Relaxed structures: CoPdTe4

Biaxial strain was applied to CoPdTe4 in the (001) plane. Positive strain is tensile. Indices refer to the conventional cell of the ordered crystal (P2/m). On the hexagonal axes of the simpler crystal in which Co and Pd aren't told apart, (001) is of the type {10-10}. The atoms and the rest of the lattice relaxed, so that the only stress is the imposed one.

CoPdTe4 (P2/m), -0.8% biaxial strain in the (001) plane, relaxed in LDA:
{"group": "P2/m", "cell": {"a": 5.097, "b": 3.805, "c": 6.822, "beta": 91.23}, "sites": [["Co", "1a", 0, 0, 0], ["Pd", "1f", 0, 0.5, 0.5], ["Te", "2m", 0.2581, 0, 0.3154], ["Te", "2n", 0.251, 0.5, 0.8518]]}

CoPdTe4 (P2/m), -1.6% biaxial strain in the (001) plane, relaxed in LDA:
{"group": "P2/m", "cell": {"a": 5.056, "b": 3.775, "c": 6.864, "beta": 91.52}, "sites": [["Co", "1a", 0, 0, 0], ["Pd", "1f", 0, 0.5, 0.5], ["Te", "2m", 0.2603, 0, 0.3145], ["Te", "2n", 0.2519, 0.5, 0.8511]]}

CoPdTe4 (P2/m), -2.4% biaxial strain in the (001) plane, relaxed in LDA:
{"group": "P2/m", "cell": {"a": 5.015, "b": 3.744, "c": 6.907, "beta": 91.91}, "sites": [["Co", "1a", 0, 0, 0], ["Pd", "1f", 0, 0.5, 0.5], ["Te", "2m", 0.2622, 0, 0.314], ["Te", "2n", 0.2528, 0.5, 0.851]]}

CoPdTe4 (P2/m), -2.4% biaxial strain in the (001) plane, other dimensions held, relaxed in LDA:
{"group": "P2/m", "cell": {"a": 5.016, "b": 3.744, "c": 6.777, "beta": 90.92}, "sites": [["Co", "1a", 0, 0, 0], ["Pd", "1f", 0, 0.5, 0.5], ["Te", "2m", 0.2652, 0, 0.3134], ["Te", "2n", 0.2546, 0.5, 0.8492]]}
